SnCdZn2O4 (P3m1)

This crystal was built from MgCdZn2O4 (P3m1; itself made from ZnO by substitution) by rearranging the Mg and Zn atoms into a pattern of space group P3m1, then replacing Mg by Sn.

How was it computed?
The geometry is from PBE (VASP, 520 eV cutoff) under symmetry constraints. Values from the machine-learned potential PET-OMat-S follow a separate relaxation.

Computing times, on virtual CPUs of a shared server
Method | k-points | One run
PBE (VASP) | 14×14×4 | 2.3 min on 4 CPUs
PET-OMat-S | n/a | under 1 s on 1 CPU
One run is the wall time to compute the 8-atom cell from scratch, at fixed geometry with those k-points, plus any analysis of its bands, orbitals and charges, which differs between methods.

A machine-learned potential finds that this structure, once disturbed, distorts and gains at least 19 meV per atom. The density of states is a broadened average over interpolated bands, and can be 20% or more from the value at the Fermi level itself. The orbitals' densities at the program's own Fermi level add up to more than the PBE density of states. Two such values in three are over 10% too low, and some by half.

What does the calculation predict?
Property | Method and value
Formation energy (eV/atom) | PBE gives −1.133
Volume per atom (Å³) | PBE gives 15.08, PET-OMat-S gives 15.10
Density of states at E_F (states/eV per atom) | PBE gives 0.06

It has no band gap in PBE, and the states at the Fermi level are mainly O p and Sn s.

What is known of its stability?
At 0 K, PET-OMat-S finds a vibration that is very soft or unstable.

Where are the atoms?
The crystal is trigonal (P3m1). Its primitive cell in extended XYZ format, in Å:
8
Lattice="3.4191 0 0 -1.7095 2.961 0 0 0 11.9192" pbc="T T T"
O 0 0 4.88
O 1.71 0.987 2.323
O 0 0 11.065
O 1.71 0.987 8.531
Zn 0 0 2.851
Zn 0 0 9.074
Sn 1.71 0.987 6.057
Cd 1.71 0.987 0.042